Crystal record: AgGaHf2O6 (P4/mmm)

This crystal was modelled from AgGaTi2O6 (P4/mmm; itself made from PbTiO3 by substitution) by replacing Ti by Hf.

How was it computed?
Structure relaxed by PBEsol in the program VASP. Relaxed separately: the machine-learned potential MACE-MPA-0.

Computing times, on virtual CPUs of a shared server
Method | k-points | One run
PBEsol (VASP) | 8×8×4 | 4.4 min on 1 CPU
MS2 (VASP) | 8×8×4 | 5.9 min on 2 CPUs
MACE-MPA-0 | n/a | under 1 s on 1 CPU
One run is the wall time to compute the 10-atom cell from scratch, at fixed geometry with those k-points, plus any analysis of its bands, orbitals and charges, which differs between methods.

A machine-learned potential finds that this structure, once disturbed, distorts and gains at least 485 meV per atom. The density of states is a broadened average over interpolated bands, and can be 20% or more from the value at the Fermi level itself.

Where are the atoms?
The crystal is tetragonal (P4/mmm). Its primitive cell in extended XYZ format, in Å:
10
Lattice="4.0034 0 0 0 4.0034 0 0 0 8.111" pbc="T T T"
O 0 2.002 1.666
O 2.002 0 1.666
O 2.002 2.002 0
O 0 2.002 6.445
O 2.002 0 6.445
O 2.002 2.002 4.055
Hf 2.002 2.002 2.008
Hf 2.002 2.002 6.103
Ga 0 0 0
Ag 0 0 4.055

What does the calculation predict?
Property | Method and value
Formation energy (eV/atom) | PBEsol gives −2.048, MACE-MPA-0 gives −2.210
Volume per atom (Å³) | PBEsol gives 13.00, MACE-MPA-0 gives 13.83
Density of states at E_F (states/eV per atom) | PBEsol gives 0.44

It has no band gap in PBEsol, and the states at the Fermi level are mainly O p.

What is known of its stability?
At 0 K, MACE-MPA-0 finds it unstable, with imaginary vibration at the zone centre (down to 199i cm⁻¹).